TiPt2Se5Te (P3m1)

TiPt2Se5Te was built from VPt2Se5Te (P3m1; itself made from PtSe2 by substitution) by replacing V by Ti.

Method
The geometry is from rVV10 (our DFT code, 420 eV cutoff) under symmetry constraints. Single-point runs followed with the hybrid HSE06 (our DFT code) and r2SCAN+SOC (VASP). Values from r2SCAN+rVV10 (our DFT code) follow a separate relaxation.

Computing times, on virtual CPUs of a shared AMD EPYC server
Method | k-points | One run
rVV10 (our DFT code) | 10×10×2 | 75 s on 1 CPU
r2SCAN+SOC (VASP) | 10×10×2 | not given
r2SCAN-L (VASP) | 10×10×2 | not given
r2SCAN+rVV10 (our DFT code) | 10×10×2 | 70 s on 1 CPU
HISS (our DFT code) | 6×6×1 | 93 s on 2 CPUs
HSE06 (our DFT code) | 10×10×2 | 2 min on 8 CPUs
One run is the wall time to compute the 9-atom cell from scratch, at fixed geometry with those k-points, plus any analysis of its bands, orbitals and charges, which differs between methods.

HSE06 tends to make a metal's bands too wide and its moments too large, so a GGA is often nearer to measurement. The density of states is a broadened average over interpolated bands, and can be 20% or more from the value at the Fermi level itself. The geometry comes from the rVV10 functional, which tends to make lattice constants too large, by up to about 3%.

Structure
The crystal is trigonal (P3m1). Its primitive cell in extended XYZ format, in Å:
9
Lattice="3.7866 0 0 -1.8933 3.2793 0 0 0 16.8576" pbc="T T T"
Ti 0 0 16.634
Se 1.893 1.093 4.508
Se 1.893 1.093 9.766
Se 0 2.186 7.181
Se 1.893 1.093 15.243
Se 0 2.186 12.436
Te 0 2.186 1.579
Pt 0 0 5.846
Pt 0 0 11.095

Properties
Property | Method and value
Formation energy (eV/atom) | rVV10 gives −0.521, r2SCAN+rVV10 gives −0.653
Volume per atom (Å³) | rVV10 gives 23.26, r2SCAN+rVV10 gives 22.72
Bulk modulus (GPa) | r2SCAN+rVV10 gives 38
Density of states at E_F (states/eV per atom) | rVV10 gives 0.27, HSE06 gives 0.10, r2SCAN+SOC gives 0.21, r2SCAN+rVV10 gives 0.16
Shear modulus (GPa) | r2SCAN+rVV10 gives 24
Highest phonon at Γ (cm⁻¹) | r2SCAN+rVV10 gives 293

It has no band gap in rVV10, and the states at the Fermi level are mainly Ti d and Se p. It has none in HSE06 either.

Stability
At 0 K, r2SCAN+rVV10 finds no imaginary vibration at the zone centre.